Relaxed structures: La2CuIrAs2O2

Biaxial strain was applied to La2CuIrAs2O2 in the (001) plane. Positive strain is tensile. The atoms and the rest of the lattice relaxed, so that the only stress is the imposed one.

La2CuIrAs2O2 (P-4m2), unstable to distortion according to a learned potential, relaxed in PBEsol (VASP):
{"group": "P-4m2", "cell": {"a": 4.115, "c": 8.341}, "sites": [["As", "2g", 0, 0.5, 0.8437], ["Cu", "1b", 0.5, 0.5, 0], ["Ir", "1a", 0, 0, 0], ["La", "2g", 0, 0.5, 0.3588], ["O", "1c", 0.5, 0.5, 0.5], ["O", "1d", 0, 0, 0.5]]}

La2CuIrAs2O2 (P-4m2), -1.5% biaxial strain in the (001) plane, relaxed in r2SCAN (VASP):
{"group": "P-4m2", "cell": {"a": 4.084, "c": 8.655}, "sites": [["As", "2g", 0, 0.5, 0.8464], ["Cu", "1b", 0.5, 0.5, 0], ["Ir", "1a", 0, 0, 0], ["La", "2g", 0, 0.5, 0.3594], ["O", "1c", 0.5, 0.5, 0.5], ["O", "1d", 0, 0, 0.5]]}

La2CuIrAs2O2 (P-4m2), -1.5% biaxial strain in the (001) plane, relaxed in PBEsol (VASP):
{"group": "P-4m2", "cell": {"a": 4.054, "c": 8.513}, "sites": [["As", "2g", 0, 0.5, 0.842], ["Cu", "1b", 0.5, 0.5, 0], ["Ir", "1a", 0, 0, 0], ["La", "2g", 0, 0.5, 0.3581], ["O", "1c", 0.5, 0.5, 0.5], ["O", "1d", 0, 0, 0.5]]}

La2CuIrAs2O2 (P-4m2), -3% biaxial strain in the (001) plane, relaxed in r2SCAN (VASP):
{"group": "P-4m2", "cell": {"a": 4.022, "c": 8.83}, "sites": [["As", "2g", 0, 0.5, 0.8443], ["Cu", "1b", 0.5, 0.5, 0], ["Ir", "1a", 0, 0, 0], ["La", "2g", 0, 0.5, 0.359], ["O", "1c", 0.5, 0.5, 0.5], ["O", "1d", 0, 0, 0.5]]}

La2CuIrAs2O2 (P-4m2), -3% biaxial strain in the (001) plane, relaxed in PBEsol (VASP):
{"group": "P-4m2", "cell": {"a": 3.992, "c": 8.704}, "sites": [["As", "2g", 0, 0.5, 0.8401], ["Cu", "1b", 0.5, 0.5, 0], ["Ir", "1a", 0, 0, 0], ["La", "2g", 0, 0.5, 0.3579], ["O", "1c", 0.5, 0.5, 0.5], ["O", "1d", 0, 0, 0.5]]}

La2CuIrAs2O2 (P-4m2), -4.5% biaxial strain in the (001) plane, relaxed in r2SCAN (VASP):
{"group": "P-4m2", "cell": {"a": 3.96, "c": 9.024}, "sites": [["As", "2g", 0, 0.5, 0.8423], ["Cu", "1b", 0.5, 0.5, 0], ["Ir", "1a", 0, 0, 0], ["La", "2g", 0, 0.5, 0.359], ["O", "1c", 0.5, 0.5, 0.5], ["O", "1d", 0, 0, 0.5]]}

La2CuIrAs2O2 (P-4m2), -4.5% biaxial strain in the (001) plane, relaxed in PBEsol (VASP):
{"group": "P-4m2", "cell": {"a": 3.93, "c": 8.907}, "sites": [["As", "2g", 0, 0.5, 0.8383], ["Cu", "1b", 0.5, 0.5, 0], ["Ir", "1a", 0, 0, 0], ["La", "2g", 0, 0.5, 0.3579], ["O", "1c", 0.5, 0.5, 0.5], ["O", "1d", 0, 0, 0.5]]}

La2CuIrAs2O2 (P-4m2), -4.5% biaxial strain in the (001) plane, other dimensions held, relaxed in r2SCAN (VASP):
{"group": "P-4m2", "cell": {"a": 3.96, "c": 8.491}, "sites": [["As", "2g", 0, 0.5, 0.838], ["Cu", "1b", 0.5, 0.5, 0], ["Ir", "1a", 0, 0, 0], ["La", "2g", 0, 0.5, 0.3548], ["O", "1c", 0.5, 0.5, 0.5], ["O", "1d", 0, 0, 0.5]]}

La2CuIrAs2O2 (P-4m2), -4.5% biaxial strain in the (001) plane, other dimensions held, relaxed in PBEsol (VASP):
{"group": "P-4m2", "cell": {"a": 3.93, "c": 8.341}, "sites": [["As", "2g", 0, 0.5, 0.833], ["Cu", "1b", 0.5, 0.5, 0], ["Ir", "1a", 0, 0, 0], ["La", "2g", 0, 0.5, 0.3533], ["O", "1c", 0.5, 0.5, 0.5], ["O", "1d", 0, 0, 0.5]]}
